Pd6SeS (C2/m)

Pd6SeS was derived from Pd3S (Cmcm) by making a 2 + 2 superlattice of S and Se (001) planes.

Our DFT code relaxed the cell in r2SCAN, with our DFT code's soft PAW datasets, plane waves to 500 eV, Gaussian smearing of 0.1 eV. A copy was also relaxed with the hybrid HSE06 (our DFT code), PBEsol (our DFT code) and the machine-learned potential PET-MAD-S 1.6.

Computing times, on virtual CPUs of a shared AMD EPYC server
Method | k-points | One run
r2SCAN (our DFT code) | 7×7×2 | 2.3 min on 1 CPU
PBEsol (our DFT code) | 7×7×2 | 72 s on 1 CPU
TASK (VASP) | 7×7×2 | not given
r2SCAN+SOC (our DFT code) | 7×7×2 | 3.3 min on 4 CPUs
HSE06 (our DFT code) | 7×7×2 | 91 s on 8 CPUs
HISS (our DFT code) | 7×7×2 | 92 s on 8 CPUs
PET-MAD-S 1.6 | n/a | under 1 s on 1 CPU
One run is the wall time to compute the 16-atom cell from scratch, at fixed geometry with those k-points, plus any analysis of its bands, orbitals and charges, which differs between methods.

The formation energy's elemental references include the S8 molecule. HSE06 tends to make a metal's bands too wide and its moments too large, so a GGA is often nearer to measurement. The density of states is a broadened average over interpolated bands, and can be 20% or more from the value at the Fermi level itself. The k-mesh alone can make changes of about 3% in the density of states, so its trend here is hardly resolved.

data_Pd6SeS
_symmetry_space_group_name_H-M 'C2/m'
_symmetry_Int_Tables_number 12
_cell_length_a 5.444
_cell_length_b 7.554
_cell_length_c 12.657
_cell_angle_alpha 90
_cell_angle_beta 90.1
_cell_angle_gamma 90
loop_
_atom_site_label
_atom_site_fract_x
_atom_site_fract_y
_atom_site_fract_z
Se1 0.3255 0 0.1293
S1 0.3144 0 0.6211
Pd1 0.0003 0 0.2579
Pd2 0 0 0
Pd3 0 0 0.5
Pd4 0.1827 0.3055 0.1283
Pd5 0.3509 0.196 0.3784

Property | Method and value
Formation energy (eV/atom) | r2SCAN gives −0.236, HSE06 gives −0.368, PBEsol gives −0.215, PET-MAD-S 1.6 gives −0.230
Volume per atom (Å³) | r2SCAN gives 16.26, HSE06 gives 16.12, PBEsol gives 15.55, PET-MAD-S 1.6 gives 16.24
Bulk modulus (GPa) | PET-MAD-S 1.6 gives 108
Density of states within 0.4 eV of E_F (states/eV per atom) | r2SCAN gives 0.50, HSE06 gives 0.29, PBEsol gives 0.57

It has no band gap in r2SCAN, and the states at the Fermi level are mainly Pd d. It has none in HSE06 or HISS either.

At 0 K, PBEsol finds no imaginary vibration at the zone centre, though PET-MAD-S 1.6 finds a vibration that is very soft or unstable.